Computed properties of KSeO4 (P-1)

This crystal was built from NaSO4 (P-1) by replacing S by Se, then replacing Na by K.

Method
We optimised the atoms and lattice with plane-wave PBEsol in VASP, keeping the symmetry. We then ran the hybrid HSE06 (VASP) on the result. For comparison we relaxed it with the machine-learned potential MACE-MPA-0+D3(BJ).

Computing times, on virtual CPUs of a shared AMD EPYC server
Method | k-points | One run
PBEsol (VASP) | 5×5×4 | 5.6 min on 1 CPU
r2SCAN (VASP) | 5×5×4 | 4.2 min on 4 CPUs
TASK (VASP) | 5×5×4 | 28 min on 2 CPUs
N12-SX (VASP) | 3×3×3 | 5.8 min on 16 CPUs
HSE06 (VASP) | 3×3×3 | 5.7 min on 16 CPUs
HSE06+BSE (VASP) | 5×5×4 | 84 min on 16 CPUs
MACE-MPA-0+D3(BJ) | n/a | under 1 s on 1 CPU
One run is the wall time to compute the 12-atom cell from scratch, at fixed geometry with those k-points, plus any analysis of its bands, orbitals and charges, which differs between methods. The time of a method with +BSE in its name includes its semilocal bands and screening, but not the run whose gap it borrows.

Properties
Property | Method and value
Band gap (eV) | PBEsol gives 3.15, HSE06 gives 5.39
Formation energy (eV/atom) | PBEsol gives −1.018, MACE-MPA-0+D3(BJ) gives −1.177
Volume per atom (Å³) | PBEsol gives 17.51, MACE-MPA-0+D3(BJ) gives 17.15
Mean static permittivity | PBEsol gives 5.9
Bulk modulus (GPa) | PBEsol gives 17, MACE-MPA-0+D3(BJ) gives 22
Harmonic-mean electron mass (m_e) | PBEsol gives 1.393

In PBEsol the gap is nearly direct; the valence edge is mainly O p. TASK in the program VASP disagrees on the harmonic-mean electron mass, giving 2.889 m_e. Excitons were added by the Bethe-Salpeter equation (HSE06+BSE, in VASP), on PBEsol bands moved rigidly to the gap of HSE06. In tests, such excitons' binding energies lay up to 35% above those of published calculations. The ions are held still. In a polar crystal their screening weakens the real binding, at times severalfold if it is well under 1 eV. HSE06's gap is often 1 to 3 eV too narrow in a wide-gap crystal, and about 1 eV in a thin film, which puts the excitons too low by as much, and an index up to 15% too high. In HSE06+BSE, the lowest direct exciton's binding energy is 3.26 eV and the lowest bright exciton's energy is 4.12 eV. The binding energy counts from the smallest direct gap, and that exciton is dark or weak.

Stability
At 0 K, PBEsol finds no imaginary vibration at the zone centre.

Structure
The crystal is triclinic, P-1 (No. 2), with a = 5.304 Å, b = 6.086 Å, c = 7.016 Å, α = 105.7°, β = 103.7°, γ = 93.0°. Its sites are O 2i (0.240, 0.094, 0.883), 2i (0.233, 0.374, 0.626), 2i (0.306, 0.649, 0.108), 2i (0.556, 0.040, 0.427); K 2i (0.074, 0.308, 0.220); Se 2i (0.399, 0.224, 0.763). K has 6 O at 2.68 to 2.76 Å; Se has 4 O at 1.63 to 1.85 Å.